Relaxed structures: SiC

In SiC, one C atom in 24 (site 1 of 3) was replaced by B, P or As. All runs used one cell of 48 atoms, in which the atoms and the lattice relaxed.

B substituting for C (site 1 of 3) in SiC (P63mc), 1 in 24, relaxed in PBEsol (GPAW):
{"group": "P3m1", "cell": {"a": 6.178, "c": 15.223}, "sites": [["B", "1a", 0, 0, 0.8767], ["C", "1a", 0, 0, 0.3744], ["C", "1b", "1/3", "2/3", 0.2105], ["C", "1b", "1/3", "2/3", 0.5394], ["C", "1c", "2/3", "1/3", 0.0416], ["C", "1c", "2/3", "1/3", 0.708], ["C", "3d", 0.1681, 0.3363, 0.7056], ["C", "3d", 0.1683, 0.3365, 0.0443], ["C", "3d", 0.3336, 0.1668, 0.2087], ["C", "3d", 0.3336, 0.1668, 0.5411], ["C", "3d", 0.5, 0.0001, 0.8748], ["C", "3d", 0.5003, 0.0006, 0.3745], ["Si", "1a", 0, 0, 0.0043], ["Si", "1a", 0, 0, 0.4993], ["Si", "1b", "1/3", "2/3", 0.334], ["Si", "1b", "1/3", "2/3", 0.6628], ["Si", "1c", "2/3", "1/3", 0.1668], ["Si", "1c", "2/3", "1/3", 0.8328], ["Si", "3d", 0.0012, 0.5006, 0.0006], ["Si", "3d", 0.1675, 0.3351, 0.1681], ["Si", "3d", 0.1699, 0.3398, 0.8297], ["Si", "3d", 0.3336, 0.1668, 0.333], ["Si", "3d", 0.3338, 0.1669, 0.6655], ["Si", "3d", 0.5003, 0.0006, 0.4989]]}

P substituting for C (site 1 of 3) in SiC (P63mc), 1 in 24, spin-polarized, relaxed in PBEsol (GPAW):
{"group": "P3m1", "cell": {"a": 6.217, "c": 15.256}, "sites": [["C", "1a", 0, 0, 0.3744], ["C", "1b", "1/3", "2/3", 0.2116], ["C", "1b", "1/3", "2/3", 0.5378], ["C", "1c", "2/3", "1/3", 0.0418], ["C", "1c", "2/3", "1/3", 0.7074], ["C", "3d", 0.1683, 0.3366, 0.7033], ["C", "3d", 0.1696, 0.3392, 0.0456], ["C", "3d", 0.3338, 0.1669, 0.2089], ["C", "3d", 0.3339, 0.1669, 0.5406], ["C", "3d", 0.5004, 0.0009, 0.3744], ["C", "3d", 0.501, 0.0021, 0.875], ["P", "1a", 0, 0, 0.8754], ["Si", "1a", 0, 0, 0.0183], ["Si", "1a", 0, 0, 0.4995], ["Si", "1b", "1/3", "2/3", 0.3351], ["Si", "1b", "1/3", "2/3", 0.6604], ["Si", "1c", "2/3", "1/3", 0.1677], ["Si", "1c", "2/3", "1/3", 0.8318], ["Si", "3d", 0.0004, 0.5002, 0.0014], ["Si", "3d", 0.1682, 0.3364, 0.1703], ["Si", "3d", 0.1858, 0.3716, 0.8251], ["Si", "3d", 0.3337, 0.1668, 0.3335], ["Si", "3d", 0.3343, 0.1672, 0.6645], ["Si", "3d", 0.5006, 0.0012, 0.4987]]}

As substituting for C (site 1 of 3) in SiC (P63mc), 1 in 24, relaxed in PBEsol (GPAW):
{"group": "P3m1", "cell": {"a": 6.229, "c": 15.295}, "sites": [["As", "1a", 0, 0, 0.8736], ["C", "1a", 0, 0, 0.3746], ["C", "1b", "1/3", "2/3", 0.2123], ["C", "1b", "1/3", "2/3", 0.5371], ["C", "1c", "2/3", "1/3", 0.0427], ["C", "1c", "2/3", "1/3", 0.7075], ["C", "3d", 0.1685, 0.337, 0.7019], ["C", "3d", 0.17, 0.34, 0.0466], ["C", "3d", 0.3337, 0.1669, 0.2094], ["C", "3d", 0.3344, 0.1672, 0.5403], ["C", "3d", 0.5004, 0.0008, 0.3744], ["C", "3d", 0.502, 0.0041, 0.8758], ["Si", "1a", 0, 0, 0.0201], ["Si", "1a", 0, 0, 0.4998], ["Si", "1b", "1/3", "2/3", 0.3354], ["Si", "1b", "1/3", "2/3", 0.6598], ["Si", "1c", "2/3", "1/3", 0.1683], ["Si", "1c", "2/3", "1/3", 0.8326], ["Si", "3d", 0.0004, 0.5002, 0.0014], ["Si", "3d", 0.1683, 0.3365, 0.1706], ["Si", "3d", 0.1921, 0.3841, 0.8234], ["Si", "3d", 0.3333, 0.1667, 0.6643], ["Si", "3d", 0.3338, 0.1669, 0.3338], ["Si", "3d", 0.5007, 0.0015, 0.4984]]}
